Relaxed structures: Sc8C2N2Se3S

In Sc8C2N2Se3S, every C atom was replaced by B, Si or Ge. Each began in the structure of Sc8C2N2Se3S, and the atoms and the lattice relaxed within its symmetry.

Sc8C2N2Se3S (C2/m), relaxed in BEEF-vdW (VASP):
{"group": "C2/m", "cell": {"a": 12.009, "b": 6.938, "c": 7.266, "beta": 123.45}, "sites": [["C", "4e", 0.25, 0.25, 0], ["N", "2a", 0, 0, 0], ["N", "2b", 0, 0.5, 0], ["S", "2d", 0, 0.5, 0.5], ["Sc", "4i", 0.2329, 0.5, 0.1971], ["Sc", "4i", 0.2358, 0, 0.2002], ["Sc", "8j", 0.0193, 0.2524, 0.8028], ["Se", "2c", 0, 0, 0.5], ["Se", "4f", 0.25, 0.25, 0.5]]}

Sc8B2N2Se3S (C2/m), relaxed in PBEsol (VASP):
{"group": "C2/m", "cell": {"a": 12.117, "b": 6.905, "c": 7.271, "beta": 123.95}, "sites": [["B", "4e", 0.25, 0.25, 0], ["N", "2a", 0, 0, 0], ["N", "2b", 0, 0.5, 0], ["S", "2d", 0, 0.5, 0.5], ["Sc", "4i", 0.2344, 0.5, 0.2094], ["Sc", "4i", 0.2385, 0, 0.2134], ["Sc", "8j", 0.0158, 0.2517, 0.8012], ["Se", "2c", 0, 0, 0.5], ["Se", "4f", 0.25, 0.25, 0.5]]}

Sc8B2N2Se3S (C2/m), relaxed in BEEF-vdW (VASP):
{"group": "C2/m", "cell": {"a": 12.279, "b": 7.014, "c": 7.369, "beta": 123.86}, "sites": [["B", "4e", 0.25, 0.25, 0], ["N", "2a", 0, 0, 0], ["N", "2b", 0, 0.5, 0], ["S", "2d", 0, 0.5, 0.5], ["Sc", "4i", 0.2345, 0.5, 0.2071], ["Sc", "4i", 0.239, 0, 0.2114], ["Sc", "8j", 0.0175, 0.2515, 0.8033], ["Se", "2c", 0, 0, 0.5], ["Se", "4f", 0.25, 0.25, 0.5]]}

Sc8Si2N2Se3S (C2/m), relaxed in PBEsol (VASP):
{"group": "C2/m", "cell": {"a": 12.656, "b": 7.122, "c": 7.454, "beta": 124.89}, "sites": [["N", "2a", 0, 0, 0], ["N", "2b", 0, 0.5, 0], ["S", "2d", 0, 0.5, 0.5], ["Sc", "4i", 0.2267, 0.5, 0.2209], ["Sc", "4i", 0.2309, 0, 0.225], ["Sc", "8j", 0.0048, 0.252, 0.7932], ["Se", "2c", 0, 0, 0.5], ["Se", "4f", 0.25, 0.25, 0.5], ["Si", "4e", 0.25, 0.25, 0]]}

Sc8Si2N2Se3S (C2/m), relaxed in BEEF-vdW (VASP):
{"group": "C2/m", "cell": {"a": 12.794, "b": 7.282, "c": 7.526, "beta": 124.54}, "sites": [["N", "2a", 0, 0, 0], ["N", "2b", 0, 0.5, 0], ["S", "2d", 0, 0.5, 0.5], ["Sc", "4i", 0.2251, 0, 0.2166], ["Sc", "4i", 0.2252, 0.5, 0.2168], ["Sc", "8j", 0.0063, 0.254, 0.792], ["Se", "2c", 0, 0, 0.5], ["Se", "4f", 0.25, 0.25, 0.5], ["Si", "4e", 0.25, 0.25, 0]]}

Sc8Ge2N2Se3S (C2/m), relaxed in PBEsol (VASP):
{"group": "C2/m", "cell": {"a": 12.687, "b": 7.189, "c": 7.434, "beta": 124.87}, "sites": [["Ge", "4e", 0.25, 0.25, 0], ["N", "2a", 0, 0, 0], ["N", "2b", 0, 0.5, 0], ["S", "2d", 0, 0.5, 0.5], ["Sc", "4i", 0.2251, 0.5, 0.2206], ["Sc", "4i", 0.2252, 0, 0.2206], ["Sc", "8j", 0.004, 0.254, 0.7898], ["Se", "2c", 0, 0, 0.5], ["Se", "4f", 0.25, 0.25, 0.5]]}

Sc8Ge2N2Se3S (C2/m), relaxed in BEEF-vdW (VASP):
{"group": "C2/m", "cell": {"a": 12.868, "b": 7.35, "c": 7.515, "beta": 124.51}, "sites": [["Ge", "4e", 0.25, 0.25, 0], ["N", "2a", 0, 0, 0], ["N", "2b", 0, 0.5, 0], ["S", "2c", 0, 0, 0.5], ["Sc", "4i", 0.2174, 0.5, 0.2112], ["Sc", "4i", 0.2227, 0, 0.2166], ["Sc", "8j", 0.0051, 0.2431, 0.7877], ["Se", "2d", 0, 0.5, 0.5], ["Se", "4f", 0.25, 0.25, 0.5]]}

Sc8B2N2Se3S (C2/m), held on the lattice of Sc8C2N2Se3S, relaxed in r2SCAN (VASP):
{"group": "C2/m", "cell": {"a": 11.984, "b": 6.926, "c": 7.237, "beta": 123.53}, "sites": [["B", "4e", 0.25, 0.25, 0], ["N", "2a", 0, 0, 0], ["N", "2b", 0, 0.5, 0], ["S", "2c", 0, 0, 0.5], ["Sc", "4i", 0.2339, 0, 0.208], ["Sc", "4i", 0.2371, 0.5, 0.2112], ["Sc", "8j", 0.0166, 0.2481, 0.8004], ["Se", "2d", 0, 0.5, 0.5], ["Se", "4f", 0.25, 0.25, 0.5]]}

Sc8B2N2Se3S (C2/m), held on the lattice of Sc8C2N2Se3S, relaxed in PBEsol (VASP):
{"group": "C2/m", "cell": {"a": 11.843, "b": 6.844, "c": 7.17, "beta": 123.42}, "sites": [["B", "4e", 0.25, 0.25, 0], ["N", "2a", 0, 0, 0], ["N", "2b", 0, 0.5, 0], ["S", "2d", 0, 0.5, 0.5], ["Sc", "4i", 0.2336, 0.5, 0.2093], ["Sc", "4i", 0.2371, 0, 0.2127], ["Sc", "8j", 0.0154, 0.2521, 0.7996], ["Se", "2c", 0, 0, 0.5], ["Se", "4f", 0.25, 0.25, 0.5]]}

Sc8B2N2Se3S (C2/m), held on the lattice of Sc8C2N2Se3S, relaxed in BEEF-vdW (VASP):
{"group": "C2/m", "cell": {"a": 12.008, "b": 6.938, "c": 7.266, "beta": 123.45}, "sites": [["B", "4e", 0.25, 0.25, 0], ["N", "2a", 0, 0, 0], ["N", "2b", 0, 0.5, 0], ["S", "2c", 0, 0, 0.5], ["Sc", "4i", 0.2337, 0, 0.2071], ["Sc", "4i", 0.2373, 0.5, 0.2106], ["Sc", "8j", 0.0169, 0.2481, 0.8014], ["Se", "2d", 0, 0.5, 0.5], ["Se", "4f", 0.25, 0.25, 0.5]]}
